Crystal record: C20H8I2Mn2O8S2 (P-1)

This crystal was modelled from C20H8Cl2Mn2O8S2 (P-1) by replacing Cl by I.

Our DFT code relaxed the cell in r2SCAN+rVV10, with our DFT code's soft PAW datasets, plane waves to 500 eV, Gaussian smearing of 0.02 eV. That geometry also served for the hybrid HSE06 (VASP).

Computing times, on virtual CPUs of a shared AMD EPYC server
Method | k-points | One run
r2SCAN+rVV10 (our DFT code) | 3×3×2 | 66 s on 2 CPUs
r2SCAN+rVV10 (VASP) | 3×3×2 | not given
r2SCAN (VASP) | 3×3×2 | not given
HSE06 (VASP) | 2×2×1 | not given
DD-RSH-CAM+SOC (our DFT code) | 2×2×1 | 3.1 min on 6 CPUs
One run is the wall time to compute the 42-atom cell from scratch, at fixed geometry with those k-points, plus any analysis of its bands, orbitals and charges, which differs between methods. One run of DD-RSH-CAM+SOC (our DFT code) leaves out the run for its permittivity.

The properties listed below are for a state with no moment on Mn. Spin-orbit coupling is left out of the properties listed below, though the crystal holds I. The formation energy's elemental references include diamond-cubic C, the I2 molecule, antiferromagnetic fcc Mn and the S8 molecule.

data_C20H8I2Mn2O8S2
_symmetry_space_group_name_H-M 'P-1'
_symmetry_Int_Tables_number 2
_cell_length_a 8.261
_cell_length_b 8.844
_cell_length_c 9.409
_cell_angle_alpha 68.29
_cell_angle_beta 68.56
_cell_angle_gamma 66.9
loop_
_atom_site_label
_atom_site_fract_x
_atom_site_fract_y
_atom_site_fract_z
H1 0.3375 0.6603 0.3841
H2 0.0622 0.5761 0.5301
H3 0.7375 0.0866 0.3587
H4 0.0122 0.1726 0.2163
C1 0.1976 0.9211 0.2818
C2 0.2074 0.7545 0.375
C3 0.0506 0.7061 0.4591
C4 0.118 0.1752 0.5502
C5 0.1313 0.007 0.6353
C6 0.0263 0.0408 0.282
C7 0.5566 0.2636 0.002
C8 0.6418 0.5879 0.202
C9 0.1993 0.3642 0.0818
C10 0.2019 0.1725 0.9249
O1 0.669 0.289 0.0249
O2 0.6621 0.4625 0.3005
O3 0.0858 0.4592 0.1485
O4 0.0954 0.1396 0.9016
S1 0.5963 0.0238 0.8187
I1 0.3513 0.258 0.4482
Mn1 0.6274 0.772 0.0364

Property | r2SCAN+rVV10 | HSE06
Band gap (eV) | 2.04 | 2.94
Formation energy (eV/atom) | −0.357 | n/a
Volume per atom (Å³) | 13.51 | n/a
Bulk modulus (GPa) | 12 | n/a

In r2SCAN+rVV10 the gap is indirect. The hybrid DD-RSH-CAM+SOC in our DFT code disagrees on the band gap, giving 4.42 eV. LMBJ in the program VASP has no result, as it failed a test of convergence.

At 0 K, rVV10 in our DFT code finds no imaginary vibration at the zone centre.